Relaxed structures: Pb5S2Se3

One point defect at a time was put into Pb5S2Se3: S vacancy; Pb-on-Se antisite (site 1 of 2); Se vacancy (site 2 of 2). The perfect cell has 30 atoms. Its lattice was held, and the atoms relaxed.

A neutral S vacancy in Pb5S2Se3 (C2/m), 30-atom cell, relaxed in r2SCAN (VASP):
29
Lattice="7.1477 -6.4691 0.0002 7.1477 6.4691 0.0002 -5.1981 0 9.1893" pbc="T T T"
Pb 7.187 4.313 0.012
S 5.232 -2.156 0.885
S 12.43 0.068 0.862
S 5.282 2.088 0.862
Pb 10.466 -2.156 1.707
Pb 3.322 -0.017 1.75
Pb 10.47 2.173 1.75
Se 8.541 -0.038 2.714
Se 1.393 2.194 2.713
Se 1.36 -2.156 2.826
Pb 6.498 -2.156 3.608
Pb -0.653 0.03 3.624
Pb 6.495 2.126 3.624
Se 4.554 4.313 4.518
Se 4.524 -4.295 4.632
Se 4.524 -0.018 4.632
Pb 2.58 -2.156 5.602
Pb 9.762 0.005 5.567
Pb 2.615 2.152 5.567
Se 7.72 -2.156 6.47
Se 0.547 0.045 6.464
Se 7.695 2.112 6.464
Pb -1.362 -2.156 7.4
Pb 5.76 -0.067 7.453
Pb -1.387 2.223 7.453
S -3.295 -0.015 8.308
S 3.852 2.171 8.308
Pb 1.944 -4.346 9.184
Pb 1.944 0.033 9.184

A neutral S vacancy in Pb5S2Se3 (C2/m), 30-atom cell, relaxed in PBEsol (VASP):
29
Lattice="7.061 -6.3902 0.0008 7.061 6.3902 0.0008 -5.1342 0 9.077" pbc="T T T"
Pb 7.098 4.26 0.018
S 12.288 0.055 0.849
S 5.227 2.075 0.848
S 5.176 -2.13 0.863
Pb 10.367 -2.13 1.683
Pb 3.286 -0.017 1.73
Pb 10.347 2.147 1.731
Se 8.449 -0.035 2.679
Se 1.388 2.165 2.678
Se 1.349 -2.13 2.8
Pb 6.421 -2.13 3.566
Pb -0.641 0.041 3.572
Pb 6.42 2.089 3.573
Se 4.498 4.26 4.447
Se 4.466 -4.234 4.579
Se 4.466 -0.026 4.579
Pb 2.539 -2.13 5.548
Pb 9.64 -0.003 5.504
Pb 2.579 2.133 5.503
Se 7.63 -2.13 6.387
Se 0.523 0.055 6.392
Se 7.584 2.075 6.393
Pb -1.362 -2.13 7.314
Pb 5.678 -0.056 7.364
Pb -1.383 2.186 7.363
S -3.249 -0.007 8.206
S 3.812 2.137 8.207
Pb 1.921 -4.283 9.072
Pb 1.921 0.022 9.072

A neutral Pb-on-Se antisite (site 1 of 2) in Pb5S2Se3 (C2/m), 30-atom cell, relaxed in r2SCAN (VASP):
30
Lattice="7.1477 -6.4691 0.0002 7.1477 6.4691 0.0002 -5.1981 0 9.1893" pbc="T T T"
Pb 7.092 -4.279 0.019
Pb 7.092 -0.033 0.019
S 5.191 -2.156 0.772
S 12.368 0.054 0.919
S 5.22 2.103 0.919
Pb 10.463 -2.156 1.755
Pb 3.321 0.018 1.78
Pb 10.469 2.139 1.781
Se 8.513 0.018 2.7
Se 1.366 2.139 2.7
Se 1.391 -2.156 2.839
Pb -0.609 -0.023 3.603
Pb 6.538 2.18 3.603
Pb 6.504 -2.156 3.668
Se 4.536 4.313 4.548
Se 4.546 -4.331 4.632
Se 4.546 0.018 4.632
Pb 2.54 -2.156 5.582
Pb 9.849 0.026 5.563
Pb 2.702 2.131 5.563
Pb 7.738 -2.156 6.432
Se 0.582 0.02 6.429
Se 7.729 2.136 6.429
Pb -1.288 -2.156 7.411
Pb 5.681 0.043 7.476
Pb -1.466 2.114 7.475
S 3.881 -2.156 8.321
S -3.279 0.032 8.266
S 3.868 2.125 8.266
Pb 1.974 4.313 9.149

A neutral Pb-on-Se antisite (site 1 of 2) in Pb5S2Se3 (C2/m), 30-atom cell, relaxed in PBEsol (VASP):
30
Lattice="7.061 -6.3902 0.0008 7.061 6.3902 0.0008 -5.1342 0 9.077" pbc="T T T"
Pb 7.027 -4.236 0.011
Pb 7.027 -0.024 0.011
S 5.143 -2.13 0.81
S 12.229 0.038 0.911
S 5.168 2.092 0.911
Pb 10.356 -2.13 1.732
Pb 3.289 0.007 1.751
Pb 10.35 2.124 1.752
Se 8.412 0.009 2.674
Se 1.351 2.121 2.673
Se 1.363 -2.13 2.757
Pb 6.432 -2.13 3.577
Pb -0.611 -0.016 3.563
Pb 6.45 2.146 3.564
Se 4.483 4.26 4.51
Se 4.495 -4.263 4.567
Se 4.495 0.003 4.567
Pb 2.514 -2.13 5.514
Pb 9.717 0.036 5.494
Pb 2.656 2.094 5.493
Pb 7.631 -2.13 6.341
Se 0.566 0.013 6.356
Se 7.627 2.117 6.357
Pb -1.293 -2.13 7.331
Pb 5.622 0.048 7.395
Pb -1.439 2.082 7.394
S 3.817 -2.13 8.207
S -3.25 0.019 8.182
S 3.811 2.112 8.182
Pb 1.942 4.26 9.054

A neutral Se vacancy (site 2 of 2) in Pb5S2Se3 (C2/m), 30-atom cell, relaxed in r2SCAN (VASP):
{"group": "C2/m", "cell": {"a": 14.295, "b": 12.938, "c": 10.558, "beta": 119.49}, "sites": [["Pb", "2b", 0, 0.5, 0], ["Pb", "4g", 0, 0.1684, 0], ["Pb", "4i", 0.096, 0, 0.3924], ["Pb", "4i", 0.1972, 0.5, 0.8024], ["Pb", "8j", 0.0942, 0.3382, 0.3962], ["Pb", "8j", 0.1998, 0.1662, 0.8097], ["S", "4i", 0.1042, 0, 0.9135], ["S", "8j", 0.0991, 0.3355, 0.9002], ["Se", "4h", 0, 0.1687, 0.5], ["Se", "4i", 0.2054, 0.5, 0.3004], ["Se", "8j", 0.2009, 0.1706, 0.3028]]}

A neutral Se vacancy (site 2 of 2) in Pb5S2Se3 (C2/m), 30-atom cell, relaxed in PBEsol (VASP):
{"group": "C2/m", "cell": {"a": 14.122, "b": 12.78, "c": 10.428, "beta": 119.49}, "sites": [["Pb", "2b", 0, 0.5, 0], ["Pb", "4g", 0, 0.1691, 0], ["Pb", "4i", 0.095, 0, 0.3912], ["Pb", "4i", 0.1973, 0.5, 0.802], ["Pb", "8j", 0.0944, 0.3385, 0.3955], ["Pb", "8j", 0.1992, 0.1661, 0.81], ["S", "4i", 0.1043, 0, 0.9148], ["S", "8j", 0.0992, 0.3359, 0.8999], ["Se", "4h", 0, 0.1686, 0.5], ["Se", "4i", 0.2062, 0.5, 0.3007], ["Se", "8j", 0.2009, 0.1714, 0.3035]]}
